Cs2HgIBr3 (Immm)

Cs2HgIBr3 was derived from Cs2HgClBr3 (Immm) by replacing Cl by I.

How was it computed?
The geometry is from r2SCAN (our DFT code, 500 eV cutoff) under symmetry constraints. Single-point runs followed with the hybrid HSE06 (VASP). Values from PBEsol (our DFT code) follow a separate relaxation.

Computing times, on virtual CPUs of a shared AMD EPYC server
Method | k-points | One run
r2SCAN (our DFT code) | 5×5×5 | 66 s on 1 CPU
PBEsol (our DFT code) | 5×5×5 | 46 s on 1 CPU
TPSS (Quantum ESPRESSO) | 5×5×5 | not given
mBEEF (VASP) | 5×5×5 | not given
HSE06 (VASP) | 3×3×3 | not given
RS-DDH (our DFT code) | 3×3×3 | 54 s on 1 CPU
One run is the wall time to compute the 7-atom cell from scratch, at fixed geometry with those k-points, plus any analysis of its bands, orbitals and charges, which differs between methods. One run of RS-DDH (our DFT code) leaves out the run for its permittivity.

A machine-learned potential finds that this structure, once disturbed, distorts and gains at least 22 meV per atom. Spin-orbit coupling is left out of the properties listed below, though the crystal holds Hg and I. The formation energy's elemental references include the Br2 molecule and the I2 molecule.

Where are the atoms?
Orthorhombic, Immm (No. 71), with a = 5.766 Å, b = 5.875 Å, c = 17.893 Å
I 2d (0, 1/2, 0)
Br 2b (1/2, 0, 0), 4i (0, 0, 0.1564)
Cs 4i (0, 0, 0.3581)
Hg 2a (0, 0, 0)

What does the calculation predict?
Property | r2SCAN | HSE06 | PBEsol
Band gap (eV) | 0.92 | 1.37 | 0.61
Formation energy (eV/atom) | −1.457 | n/a | −1.313
Volume per atom (Å³) | 43.29 | n/a | 41.41
Bulk modulus (GPa) | n/a | n/a | 15
Harmonic-mean electron mass (m_e) | 0.541 | n/a | 0.526
Harmonic-mean hole mass (m_e) | 0.47 | n/a | 0.42

In r2SCAN the gap is indirect; the valence edge is mainly I p and Br p; the conduction edge is mainly Br p and Hg s. The hybrid RS-DDH in our DFT code disagrees on the band gap, giving 2.08 eV.

What is known of its stability?
At 0 K, r2SCAN finds a vibration that is very soft or unstable, though local-orbital LDA in the program CP2K finds no imaginary vibration at the zone centre.